Trigonal LaBiAl2O6 from first principles

This crystal was modelled from BiRuO3 (R3c; itself made from BiFeO3 by substitution) by replacing Ru by Al, then replacing 50% of the Bi by Sc in an ordered pattern, then replacing Sc by La.

GPAW relaxed the cell in PBE, with GPAW's PBE PAW data sets, plane waves to 800 eV, Gaussian smearing of 0.1 eV. That geometry also served for the hybrid PBEsol0 (VASP) and r2SCAN (VASP). A copy was also relaxed with the machine-learned potential PET-OMat-S.

Computing times, on virtual CPUs of a shared server
Method | k-points | One run
PBE (GPAW) | 8×8×8 | 2.9 min on 6 CPUs
r2SCAN (VASP) | 8×8×8 | not given
PBEsol0 (VASP) | 4×4×4 | not given
PET-OMat-S | n/a | under 1 s on 1 CPU
One run is the wall time to compute the 10-atom cell from scratch, at fixed geometry with those k-points, plus any analysis of its bands, orbitals and charges, which differs between methods.

Spin-orbit coupling is left out of the properties listed below, though the crystal holds Bi. In PBE, the valence edge lies off the points of symmetry and was only roughly located, which at times puts the hole mass 10% or more off.

The crystal is trigonal (R3). Its primitive cell in extended XYZ format, in Å:
10
Lattice="-1.5668 -4.426 -2.7138 3.1337 -4.426 0 -1.5668 -4.426 2.7138" pbc="T T T"
O 2.167 -6.089 1.196
O -0.047 -6.089 -2.475
O -2.12 -6.089 1.278
O 1.564 -8.363 -0.267
O -1.013 -8.363 -1.221
O -0.551 -8.363 1.488
Al 0 -2.897 0
Al 0 -9.487 0
La 0 -6.236 0
Bi 0 -13.095 0

Bi has 6 O at 2.40 to 2.47 Å.

Property | Method and value
Band gap (eV) | PBE gives 3.23, PBEsol0 gives 5.06, r2SCAN gives 3.66
Formation energy (eV/atom) | PBE gives −2.637
Volume per atom (Å³) | PBE gives 11.29, PET-OMat-S gives 11.20
Bulk modulus (GPa) | PET-OMat-S gives 156
Harmonic-mean electron mass (m_e) | PBE gives 0.388, r2SCAN gives 0.389
Harmonic-mean hole mass (m_e) | PBE gives 2.42, r2SCAN gives 2.48

In PBE the gap is indirect; the valence edge is mainly O p; the conduction edge is mainly Bi p.

At 0 K, PET-OMat-S finds no imaginary vibration in a supercell of 80 atoms.